Relaxed structures: ZrTi3Si4

A uniaxial stress strained ZrTi3Si4 along [100]. Positive strain is tensile. Indices refer to the conventional cell of the ordered crystal (Pm). The atoms and the rest of the lattice relaxed, so that the only stress is the imposed one.

ZrTi3Si4 (Pm), -1.2% uniaxial strain along [100], relaxed in PBEsol:
{"group": "Pm", "cell": {"a": 4.995, "b": 3.667, "c": 6.618, "beta": 90.67}, "sites": [["Si", "1a", 0.1443, 0, 0.5373], ["Si", "1a", 0.3488, 0, 0.0477], ["Si", "1b", 0.6458, 0.5, 0.9697], ["Si", "1b", 0.86, 0.5, 0.445], ["Ti", "1a", 0.8712, 0, 0.1775], ["Ti", "1b", 0.1276, 0.5, 0.823], ["Ti", "1b", 0.3705, 0.5, 0.3212], ["Zr", "1a", 0.6317, 0, 0.6786]]}

ZrTi3Si4 (Pm), -2.4% uniaxial strain along [100], relaxed in PBEsol:
{"group": "Pm", "cell": {"a": 4.934, "b": 3.674, "c": 6.646, "beta": 90.68}, "sites": [["Si", "1a", 0.1457, 0, 0.5357], ["Si", "1a", 0.3475, 0, 0.0469], ["Si", "1b", 0.6469, 0.5, 0.9704], ["Si", "1b", 0.8589, 0.5, 0.4461], ["Ti", "1a", 0.8694, 0, 0.1798], ["Ti", "1b", 0.1288, 0.5, 0.821], ["Ti", "1b", 0.3697, 0.5, 0.3192], ["Zr", "1a", 0.6331, 0, 0.6809]]}

ZrTi3Si4 (Pm), -3.6% uniaxial strain along [100], relaxed in PBEsol:
{"group": "Pm", "cell": {"a": 4.874, "b": 3.681, "c": 6.678, "beta": 90.69}, "sites": [["Si", "1a", 0.1472, 0, 0.5339], ["Si", "1a", 0.346, 0, 0.0459], ["Si", "1b", 0.6482, 0.5, 0.9713], ["Si", "1b", 0.8577, 0.5, 0.4474], ["Ti", "1a", 0.8676, 0, 0.1823], ["Ti", "1b", 0.1301, 0.5, 0.8187], ["Ti", "1b", 0.3687, 0.5, 0.317], ["Zr", "1a", 0.6346, 0, 0.6835]]}

ZrTi3Si4 (Pm), -3.6% uniaxial strain along [100], other dimensions held, relaxed in PBEsol:
{"group": "Pm", "cell": {"a": 4.874, "b": 3.66, "c": 6.595, "beta": 90.64}, "sites": [["Si", "1a", 0.1465, 0, 0.5348], ["Si", "1a", 0.3466, 0, 0.0465], ["Si", "1b", 0.6474, 0.5, 0.971], ["Si", "1b", 0.8585, 0.5, 0.4465], ["Ti", "1a", 0.8684, 0, 0.1806], ["Ti", "1b", 0.1295, 0.5, 0.8201], ["Ti", "1b", 0.3691, 0.5, 0.3186], ["Zr", "1a", 0.634, 0, 0.6818]]}
